Relaxed structures: MnPt3O8

Biaxial strain was applied to MnPt3O8 in the (001) plane. Positive strain is tensile. Indices refer to the conventional cell of the ordered crystal (C2/m). The atoms and the rest of the lattice relaxed, so that the only stress is the imposed one.

MnPt3O8 (C2/m), -1.5% biaxial strain in the (001) plane, spin-polarized, relaxed in PBE (VASP):
{"group": "C2/m", "cell": {"a": 8.815, "b": 6.134, "c": 4.688, "beta": 90.2}, "sites": [["Mn", "2d", 0, 0.5, 0.5], ["O", "4i", 0.1259, 0, 0.1443], ["O", "4i", 0.1325, 0.5, 0.171], ["O", "8j", 0.114, 0.2625, 0.6539], ["Pt", "2c", 0, 0, 0.5], ["Pt", "4e", 0.25, 0.25, 0]]}

MnPt3O8 (C2/m), -0.75% biaxial strain in the (001) plane, spin-polarized, relaxed in PBE (VASP):
{"group": "C2/m", "cell": {"a": 8.882, "b": 6.181, "c": 4.645, "beta": 90.16}, "sites": [["Mn", "2d", 0, 0.5, 0.5], ["O", "4i", 0.1271, 0, 0.1434], ["O", "4i", 0.1336, 0.5, 0.1704], ["O", "8j", 0.1129, 0.2621, 0.6538], ["Pt", "2c", 0, 0, 0.5], ["Pt", "4e", 0.25, 0.25, 0]]}

MnPt3O8 (C2/m), +0.75% biaxial strain in the (001) plane, spin-polarized, relaxed in PBE (VASP):
{"group": "C2/m", "cell": {"a": 9.016, "b": 6.274, "c": 4.56, "beta": 90.08}, "sites": [["Mn", "2d", 0, 0.5, 0.5], ["O", "4i", 0.1294, 0, 0.1421], ["O", "4i", 0.1358, 0.5, 0.1697], ["O", "8j", 0.1105, 0.2614, 0.6541], ["Pt", "2c", 0, 0, 0.5], ["Pt", "4e", 0.25, 0.25, 0]]}

MnPt3O8 (C2/m), +1.5% biaxial strain in the (001) plane, spin-polarized, relaxed in PBE (VASP):
{"group": "C2/m", "cell": {"a": 9.083, "b": 6.321, "c": 4.519, "beta": 90.05}, "sites": [["Mn", "2d", 0, 0.5, 0.5], ["O", "4i", 0.1308, 0, 0.142], ["O", "4i", 0.137, 0.5, 0.1695], ["O", "8j", 0.1093, 0.2609, 0.6545], ["Pt", "2c", 0, 0, 0.5], ["Pt", "4e", 0.25, 0.25, 0]]}

MnPt3O8 (C2/m), +1.5% biaxial strain in the (001) plane, other dimensions held, spin-polarized, relaxed in PBE (VASP):
{"group": "C2/m", "cell": {"a": 9.083, "b": 6.321, "c": 4.603, "beta": 90.13}, "sites": [["Mn", "2d", 0, 0.5, 0.5], ["O", "4i", 0.1312, 0, 0.1457], ["O", "4i", 0.1383, 0.5, 0.173], ["O", "8j", 0.1086, 0.2611, 0.6579], ["Pt", "2c", 0, 0, 0.5], ["Pt", "4e", 0.25, 0.25, 0]]}
